Computed properties of Mg2Bi (P6/mmm)

This crystal was modelled from In2Bi (P6/mmm) by replacing In by Mg.

The geometry is from PBE (GPAW, 550 eV cutoff) under symmetry constraints. Values from RPBE+SOC (our DFT code), the machine-learned potential SevenNet-0 and r2SCAN (our DFT code) follow a separate relaxation.

Computing times, on virtual CPUs of a shared Intel Xeon (Granite Rapids) server
Method | k-points | One run
PBE (GPAW) | 8×8×11 | not given
RPBE+SOC (our DFT code) | 8×8×11 | 83 s on 1 CPU
r2SCAN (our DFT code) | 8×8×11 | 25 s on 1 CPU
SevenNet-0 | n/a | under 1 s on 1 CPU
One run is the wall time to compute the 3-atom cell from scratch, at fixed geometry with those k-points, plus any analysis of its bands, orbitals and charges, which differs between methods.

A machine-learned potential finds that this structure, once disturbed, distorts and gains at least 116 meV per atom. The density of states is a broadened average over interpolated bands, and can be 20% or more from the value at the Fermi level itself. In a related crystal, the density of states at E_F still moved on a denser k-mesh. The Fermi velocity is from interpolated bands, which at times puts it 10 to 20% too low.

Formation energy (eV/atom): PBE gives 0.051, RPBE+SOC gives 0.092, SevenNet-0 gives 0.041, r2SCAN gives 0.112
Volume per atom (Å³): PBE gives 26.30, RPBE+SOC gives 27.68, SevenNet-0 gives 26.40, r2SCAN gives 25.91
Density of states at E_F (states/eV per atom): PBE gives 0.54, RPBE+SOC gives 0.61, r2SCAN gives 0.49
Highest phonon at Γ (cm⁻¹): SevenNet-0 gives 196, r2SCAN gives 252
Mean Fermi velocity (10⁵ m/s): PBE gives 9.0, RPBE+SOC gives 7.4, r2SCAN gives 9.7

It has no band gap in PBE, and the states at the Fermi level are mainly Bi p and Mg s.

At 0 K, local-orbital PBEsol in the program SIESTA finds it unstable, with imaginary vibration at the zone centre (down to 95i cm⁻¹). In PBE it is unstable against its elements.

The crystal is hexagonal (P6/mmm). Its primitive cell in POSCAR format:
Mg2Bi
1.0
5.1048 0 0
-2.5524 4.4209 0
0 0 3.4965
Mg Bi
2 1
Direct
0.6667 0.3333 0.5
0.3333 0.6667 0.5
0 0 0